Crystal record: ScPS2Te2 (C2)

This crystal was modelled from AlPS2Te2 (C2; itself made from BPS4 by substitution) by replacing Al by Sc.

Method
PBE+D3(BJ): plane-wave DFT (VASP), gave the structure
PET-OMAD-S+D3(BJ): machine-learned potential, relaxed for itself

Computing times, on virtual CPUs of a shared server
Method | k-points | One run
PBE+D3(BJ) (VASP) | 5×5×6 | 3.6 min on 1 CPU
PET-OMAD-S+D3(BJ) | n/a | under 1 s on 1 CPU
One run is the wall time to compute the 6-atom cell from scratch, at fixed geometry with those k-points, plus any analysis of its bands, orbitals and charges, which differs between methods.

The cell's proportions changed by 24% as it relaxed. Spin-orbit coupling is left out of the properties listed below, though the crystal holds Te. The formation energy's elemental references include orthorhombic P and the S8 molecule.

Structure
The crystal is monoclinic (C2). Its primitive cell in fractional coordinates:
a, b, c = 6.288, 6.288, 6.378 Å; α, β, γ = 125.07°, 125.07°, 83.35°
Sc 0.0834 0.9166 0.5
P 0.9863 0.0137 0
S 0.9104 0.6555 0.5844
S 0.3445 0.0896 0.4156
Te 0.065 0.3896 0.9969
Te 0.6104 0.935 0.0031

Sc has 2 S at 2.50 and 4 Te at 2.90 to 2.96 Å.

Properties
Property | PBE+D3(BJ) | PET-OMAD-S+D3(BJ)
Band gap (eV) | 0.35 | n/a
Formation energy (eV/atom) | −0.600 | −0.595
Volume per atom (Å³) | 26.67 | 25.11
Bulk modulus (GPa) | n/a | 28
Harmonic-mean electron mass (m_e) | 0.569 | n/a
Harmonic-mean hole mass (m_e) | 0.82 | n/a

In PBE+D3(BJ) the gap is direct; the valence edge is mainly Te p and S p; the conduction edge is mainly Sc d, P s and S p.

Stability
At 0 K, PET-OMAD-S+D3(BJ) finds a vibration that is very soft or unstable.